Computed properties of SnHgZn2S4 (I-42m)

This crystal was modelled from MgHgZn2S4 (I-42m) by replacing Mg by Sn.

We optimised the atoms and lattice with plane-wave HSE06 in VASP, keeping the symmetry. For comparison we relaxed it with r2SCAN (VASP) and the machine-learned potential MACE-MPA-0.

Computing times, on virtual CPUs of a shared Intel Xeon server
Method | k-points | One run
HSE06 (VASP) | 3×3×3 | not given
r2SCAN (VASP) | 7×7×7 | not given
GLLB-SC (GPAW) | 7×7×7 | 2.8 min on 2 CPUs
HLE17 (VASP) | 7×7×7 | not given
DSH (VASP) | 4×4×4 | not given
MACE-MPA-0 | n/a | under 1 s on 1 CPU
One run is the wall time to compute the 8-atom cell from scratch, at fixed geometry with those k-points, plus any analysis of its bands, orbitals and charges, which differs between methods. One run of DSH (VASP) leaves out the run for its permittivity. Semilocal runs correct the energies, forces and stresses of HSE06 (VASP) for a coarse k-mesh, and a single run's time leaves them out.

A machine-learned potential finds that this structure, once disturbed, distorts and gains at least 9 meV per atom. Spin-orbit coupling is left out of the properties listed below, though the crystal holds Hg. The formation energy's elemental references include the S8 molecule. The HSE06 k-mesh is coarse, which can put its gap about 0.05 eV off.

The crystal is tetragonal (I-42m). Its primitive cell in fractional coordinates:
a, b, c = 7.237, 7.237, 7.237 Å; α, β, γ = 133.59°, 133.59°, 67.73°
Sn 0 0 0
S 0.8793 0.4109 0
S 0.5891 0.5891 0.4684
S 0.4109 0.8793 0
S 0.1207 0.1207 0.5316
Zn 0.25 0.75 0.5
Zn 0.75 0.25 0.5
Hg 0.5 0.5 0

Zn has 4 S at 2.38 Å; Sn has 4 S at 2.76 Å; Hg has 4 S at 2.57 Å.

Property | Method and value
Band gap (eV) | HSE06 gives 1.90, r2SCAN gives 1.35
Formation energy (eV/atom) | HSE06 gives −0.479, r2SCAN gives −0.506, MACE-MPA-0 gives −0.417
Volume per atom (Å³) | HSE06 gives 24.43, r2SCAN gives 24.13, MACE-MPA-0 gives 25.09
Harmonic-mean hole mass (m_e) | r2SCAN gives 1.41

In HSE06 the gap is indirect.

At 0 K, MACE-MPA-0 finds it unstable against strain.